PbOsF6 (R-3)

This crystal was derived from BaOsF6 (R-3) by replacing Ba by Pb.

How was it computed?
We optimised the atoms and lattice with plane-wave HSE06, keeping the symmetry. For comparison we relaxed it with r2SCAN and the machine-learned potential SevenNet-0.

Computing times, on virtual CPUs of a shared Intel Xeon server
Method | k-points | One run
HSE06 | 4×4×4 | 1.7 min on 2 CPUs
r2SCAN | 8×8×8 | 3.4 min on 2 CPUs
r2SCAN+rVV10 | 8×8×8 | 3.4 min on 1 CPU
HISS | 4×4×4 | 1.9 min on 2 CPUs
SevenNet-0 | n/a | under 1 s on 1 CPU
One run is the wall time to compute the 8-atom cell from scratch, at fixed geometry with those k-points, plus any analysis of its bands, orbitals and charges, which differs between methods. Semilocal runs correct the energies, forces and stresses of HSE06 and HISS for a coarse k-mesh, and a single run's time leaves them out.

A machine-learned potential finds that this structure, once disturbed, distorts and gains at least 15 meV per atom. Spin-orbit coupling is left out of the properties listed below, though the crystal holds Os and Pb. The HSE06 k-mesh is coarse, which can put its gap about 0.05 eV off. Bulk PbOsF6 was computed with parallel spins. At its relaxed geometry under PBEsol, the lower of two antiparallel starts ends about 15 meV per magnetic atom higher, and no other order was tried.

Where are the atoms?
The crystal is trigonal (R-3). Its primitive cell in JSON:
{"lattice_angstrom": [[3.6734, 2.1209, 2.3854], [-3.6734, 2.1209, 2.3854], [0.0, -4.2417, 2.3854]], "species": ["F", "F", "F", "F", "F", "F", "Pb", "Os"], "fractional": [[0.2436, 0.5692, 0.1842], [0.7564, 0.4308, 0.8158], [0.5692, 0.1842, 0.2436], [0.4308, 0.8158, 0.7564], [0.1842, 0.2436, 0.5692], [0.8158, 0.7564, 0.4308], [0.0, 0.0, 0.0], [0.5, 0.5, 0.5]]}

What does the calculation predict?
Property | HSE06 | r2SCAN | SevenNet-0
Band gap (eV) | 1.97 | 0.40 | n/a
Formation energy (eV/atom) | −2.028 | −2.145 | −1.897
Spin moment per atom (μB) | 0.25 | 0.25 | n/a
Volume per atom (Å³) | 13.94 | 13.30 | 14.17

The hybrid HISS in a DFT program disagrees on the band gap, giving 3.09 eV.

What is known of its stability?
At 0 K, HSE06 finds it unstable, with imaginary vibration at the zone centre (down to 635i cm⁻¹).